Relaxed structures: Sn2HfGeSi2N8

One point defect at a time was put into Sn2HfGeSi2N8: N vacancy (site 1 of 8); N vacancy (site 5 of 8). The perfect cell has 28 atoms. Its lattice was held, and the atoms relaxed.

A neutral N vacancy (site 1 of 8) in Sn2HfGeSi2N8 (Pm), 28-atom cell, relaxed in LDA:
27
Lattice="0 -6.3007 0 8.1578 0 -0.0001 -3.8463 3.1504 7.2617" pbc="T T T"
N 2.939 0 0.218
N 2.903 -3.15 0.258
Si 2.855 -4.727 1.19
Si 2.855 -1.574 1.19
Si 5.856 -4.712 1.704
Si 5.856 -1.589 1.704
N 1.389 -4.737 2.076
N 1.389 -1.563 2.076
N 6.615 0 2.084
N 6.593 -3.15 2.209
N 4.22 -4.733 2.255
N 4.22 -1.568 2.255
Sn 0.407 -3.15 2.803
Sn 0.43 0 3.003
Sn 3.923 -1.549 4.255
Sn 3.923 1.549 4.255
N 2.74 0 4.72
N 0.062 -3.15 4.837
N 2.936 -3.15 4.86
N -2.481 -1.561 5.334
N -2.481 1.561 5.334
Ge -1.51 0 5.645
Ge -1.582 -3.15 5.682
Hf 1.219 0 6.103
Hf 1.517 -3.15 6.263
N 1.792 -1.452 7.26
N 1.792 1.452 7.26

A neutral N vacancy (site 5 of 8) in Sn2HfGeSi2N8 (Pm), 28-atom cell, relaxed in LDA:
27
Lattice="0 -6.3007 0 8.1578 0 -0.0001 -3.8463 3.1504 7.2617" pbc="T T T"
N 5.691 -1.575 0.025
N 2.886 -3.147 0.236
N 2.886 -0.003 0.236
Si 2.833 -4.726 1.2
Si 2.843 -1.575 1.175
Si 5.825 -4.726 1.685
Si 5.827 -1.575 1.714
N 1.347 -4.726 2.075
N 1.386 -1.575 2.12
N 4.203 -4.726 2.246
N 6.562 -3.153 2.193
N 4.196 -1.575 2.238
N 6.562 0.002 2.193
Sn 0.364 -3.154 2.831
Sn 0.364 0.003 2.831
Sn 3.921 -1.575 4.237
Sn 4.218 1.575 4.324
N -0.038 -3.161 4.815
N 2.941 -3.218 4.758
N -0.038 0.011 4.815
N 2.941 0.068 4.758
N -2.562 -1.575 5.404
Ge -1.641 -3.139 5.676
Ge -1.641 -0.012 5.676
Hf 1.505 -3.162 6.146
Hf 1.505 0.012 6.146
N 1.856 -1.575 7.257
